Computed properties of AgSeO4 (P-1)

AgSeO4 was built from AgSO4 (P-1) by replacing S by Se.

The geometry is from r2SCAN (our DFT code, 500 eV cutoff) under symmetry constraints. Values from PBEsol (our DFT code), the machine-learned potential MACE-MPA-0 and OFR2 (VASP) follow a separate relaxation.

Computing times, on virtual CPUs of a shared AMD EPYC server
Method | k-points | One run
r2SCAN (our DFT code) | 7×7×4 | 3.3 min on 1 CPU
PBEsol (our DFT code) | 7×7×4 | 2 min on 1 CPU
revTPSS (VASP) | 7×7×4 | not given
OFR2 (VASP) | 7×7×4 | not given
HSE06 (our DFT code) | 7×7×4 | 78 s on 8 CPUs
MACE-MPA-0 | n/a | under 1 s on 1 CPU
One run is the wall time to compute the 12-atom cell from scratch, at fixed geometry with those k-points, plus any analysis of its bands, orbitals and charges, which differs between methods.

OFR2 is an orbital-free form of r2SCAN, made for metals, which takes the density's Laplacian in place of the kinetic energy density. A review of the runs doubts the highest phonon at Γ, formation energy and volume per atom from HSE06 (our DFT code), as this method may have relaxed the cell to another structure than the given one.

The crystal is triclinic (P-1). Its primitive cell in POSCAR format:
AgSeO4
1.0
-4.9291 -0.0358 -0.1005
-1.6162 1.1386 4.5042
-0.7289 8.2166 -0.1164
O Se Ag
8 2 2
Direct
0.0993 0.2497 0.7694
0.9007 0.7503 0.2306
0.2198 0.6343 0.9085
0.7802 0.3657 0.0915
0.2603 0.1831 0.2675
0.7397 0.8169 0.7325
0.2547 0.6773 0.5692
0.7453 0.3227 0.4308
0.0722 0.6051 0.7409
0.9278 0.3949 0.2591
0 0 0
0.5 0 0.5

Ag has 4 O at 2.08 to 2.22 Å; Se has 4 O at 1.64 to 1.67 Å.

At 0 K, r2SCAN finds no imaginary vibration at the zone centre.

Property | r2SCAN | PBEsol | MACE-MPA-0 | OFR2
Formation energy (eV/atom) | −0.451 | −0.438 | −0.592 | −0.408
Volume per atom (Å³) | 15.37 | 15.67 | 16.87 | 15.01
Bulk modulus (GPa) | n/a | 22 | 18 | n/a
Shear modulus (GPa) | n/a | 11 | 10 | n/a
Debye temperature from elasticity (K) | n/a | 210 | 200 | n/a
Highest TO phonon at Γ (cm⁻¹) | 855 | 812 | 725 | n/a

It has no band gap in r2SCAN. The hybrid HSE03 in our DFT code has no result, as its relaxation didn't settle in 14 steps.